Relaxed structures: PtPd8As2

One point defect at a time was put into PtPd8As2: Pd vacancy (next to 2 As); Pd vacancy (next to 3 As, 8 Pd and 2 Pt). The perfect cell has 33 atoms. Its lattice was held, and the atoms relaxed.

PtPd8As2 (P-1), relaxed in r2SCAN:
{"group": "P-1", "cell": {"a": 4.064, "b": 6.417, "c": 7.357, "alpha": 66.85, "beta": 73.97, "gamma": 90.0}, "sites": [["As", "2i", 0.307, 0.3318, 0.3854], ["Pd", "2i", 0.0985, 0.4715, 0.8035], ["Pd", "2i", 0.178, 0.9458, 0.6441], ["Pd", "2i", 0.3355, 0.7515, 0.3289], ["Pd", "2i", 0.4618, 0.2508, 0.0767], ["Pt", "1a", 0, 0, 0]]}

PtPd8As2 (P-1), relaxed in PBEsol:
{"group": "P-1", "cell": {"a": 4.018, "b": 6.38, "c": 7.242, "alpha": 67.5, "beta": 73.9, "gamma": 90.0}, "sites": [["As", "2i", 0.3018, 0.3327, 0.3968], ["Pd", "2i", 0.0991, 0.4692, 0.8014], ["Pd", "2i", 0.1779, 0.9397, 0.6441], ["Pd", "2i", 0.3393, 0.7622, 0.3217], ["Pd", "2i", 0.4609, 0.256, 0.0779], ["Pt", "1a", 0, 0, 0]]}

A neutral Pd vacancy (next to 2 As) in PtPd8As2 (P-1), 33-atom cell, relaxed in r2SCAN (doubtful: the result may have an error that comes from the set-up or the analysis):
32
Lattice="-2.6228 4.0641 5.857 -4.4482 2.0321 -5.8548 -7.071 -6.0962 0.0022" pbc="T T T"
Pt -11.504 -4.034 -5.809
Pd -9.879 -2.142 -4.364
Pd -5.563 0.076 -4.342
As -7.947 0.014 -3.891
Pd -7.242 -2.064 -2.757
Pd -7.244 2.068 -2.718
As -10.623 -2.094 -1.977
As -3.522 0.049 -1.962
Pd -8.767 -0.016 -1.461
Pd -5.918 -0.038 -1.474
Pd -8.678 -4.106 -1.402
Pd -5.92 4.108 -1.436
Pd -4.405 2.023 -0.567
Pd -11.448 -0.017 -0.31
Pd -4.438 -2.013 -0.246
Pt -7.091 -2.076 0.016
Pt -7.055 2.051 0.017
Pd -9.746 -2.106 0.304
Pd -2.673 0.027 0.345
Pd -9.718 2.08 0.33
Pd -8.318 -0.014 1.45
Pd -5.427 0.113 1.399
Pd -5.383 4.044 1.468
Pd -8.224 -4.117 1.578
As -3.601 2.035 1.835
As -10.722 -0.021 1.972
Pd -6.866 -2.008 2.755
Pd -6.943 2.027 2.806
Pd -9.838 -2.037 3.092
As -6.031 0.005 3.902
Pd -8.435 -0.006 4.384
Pd -4.347 2.092 4.389

A neutral Pd vacancy (next to 2 As) in PtPd8As2 (P-1), 33-atom cell, relaxed in PBEsol (doubtful: the result may have an error that comes from the set-up or the analysis):
32
Lattice="-2.5603 4.0176 5.8433 -4.3974 2.0088 -5.8658 -6.9578 -6.0263 -0.0225" pbc="T T T"
Pt -11.341 -3.996 -5.836
Pd -9.734 -2.077 -4.452
Pd -5.54 0.069 -4.336
As -7.95 0.007 -3.918
Pd -7.144 -2.04 -2.769
Pd -7.168 2.037 -2.735
As -10.374 -2.083 -2.014
As -3.401 0.059 -1.985
Pd -5.811 -0.034 -1.525
Pd -5.807 4.059 -1.489
Pd -8.523 -4.045 -1.377
Pd -8.615 -0.032 -1.43
Pd -4.324 2.001 -0.595
Pd -11.26 -0.019 -0.37
Pd -4.341 -1.987 -0.328
Pt -6.966 -2.046 -0.004
Pt -6.948 2.027 -0.017
Pd -9.599 -2.078 0.313
Pd -9.579 2.042 0.324
Pd -2.64 0.036 0.361
Pd -5.346 0.078 1.326
Pd -5.327 4.001 1.383
Pd -8.187 -0.016 1.452
Pd -8.099 -4.067 1.562
As -3.602 2.015 1.839
As -10.607 -0.02 1.939
Pd -6.729 -1.988 2.73
Pd -6.793 2.007 2.745
Pd -9.688 -2.009 3.075
As -5.843 0.015 3.872
Pd -8.266 -0.009 4.328
Pd -4.231 2.068 4.441

A neutral Pd vacancy (next to 3 As, 8 Pd and 2 Pt) in PtPd8As2 (P-1), 33-atom cell, relaxed in r2SCAN:
32
Lattice="-2.6228 4.0641 5.857 -4.4482 2.0321 -5.8548 -7.071 -6.0962 0.0022" pbc="T T T"
Pd -9.807 -2.04 -4.367
Pd -5.671 0.012 -4.421
As -8.053 -0.034 -3.879
Pd -4.289 2.012 -3.117
Pd -7.242 2.033 -2.801
Pd -7.262 -2.08 -2.717
As -10.602 -2.035 -1.926
As -3.507 -0.026 -1.948
Pd -5.897 0.004 -1.495
Pd -5.91 4.056 -1.473
Pd -8.743 -0.003 -1.427
Pd -4.424 2.031 -0.369
Pd -4.382 -1.982 -0.303
Pd -11.448 -0.045 -0.304
Pt -7.038 -1.993 0.026
Pt -14.104 -0.019 0.003
Pt -7.102 2.018 -0.009
Pd -9.683 -2.091 0.294
Pd -2.603 0.068 0.264
Pd -9.754 2.03 0.33
Pd -8.191 -4.062 1.447
Pd -8.315 -0.012 1.49
Pd -5.396 0.051 1.455
Pd -5.369 4.027 1.483
As -3.527 2.054 1.875
As -10.718 -0.007 1.986
Pd -6.9 -2.014 2.776
Pd -6.982 2.037 2.759
Pd -9.84 -2.003 3.106
As -6.113 0.032 3.917
Pd -4.318 2.039 4.354
Pd -8.505 0.005 4.452

A neutral Pd vacancy (next to 3 As, 8 Pd and 2 Pt) in PtPd8As2 (P-1), 33-atom cell, relaxed in PBEsol:
32
Lattice="-2.5603 4.0176 5.8433 -4.3974 2.0088 -5.8658 -6.9578 -6.0263 -0.0225" pbc="T T T"
Pd -9.699 -2.012 -4.469
Pd -5.608 0.011 -4.394
As -8.017 -0.011 -3.905
Pd -4.206 1.994 -3.146
Pd -7.138 2.013 -2.8
Pd -7.2 -2.045 -2.725
As -10.337 -2.012 -1.969
As -3.378 -0.022 -1.963
Pd -5.784 -0.001 -1.532
Pd -5.78 4.017 -1.523
Pd -8.59 0.012 -1.403
Pd -4.306 -1.981 -0.355
Pd -11.259 -0.024 -0.374
Pd -4.319 2.007 -0.425
Pt -6.935 -1.975 0.001
Pt -13.888 -0.022 -0.049
Pt -6.969 2.003 -0.027
Pd -9.549 -2.049 0.302
Pd -2.583 0.047 0.296
Pd -9.595 2.008 0.34
Pd -8.091 -4.017 1.439
Pd -5.308 0.043 1.384
Pd -5.301 3.978 1.395
Pd -8.179 -0.011 1.49
As -10.601 -0.009 1.945
As -3.55 2.019 1.874
Pd -6.763 -1.997 2.739
Pd -6.835 2.01 2.726
Pd -9.709 -1.989 3.083
As -5.94 0.026 3.904
Pd -8.364 0.003 4.376
Pd -4.198 2.005 4.415
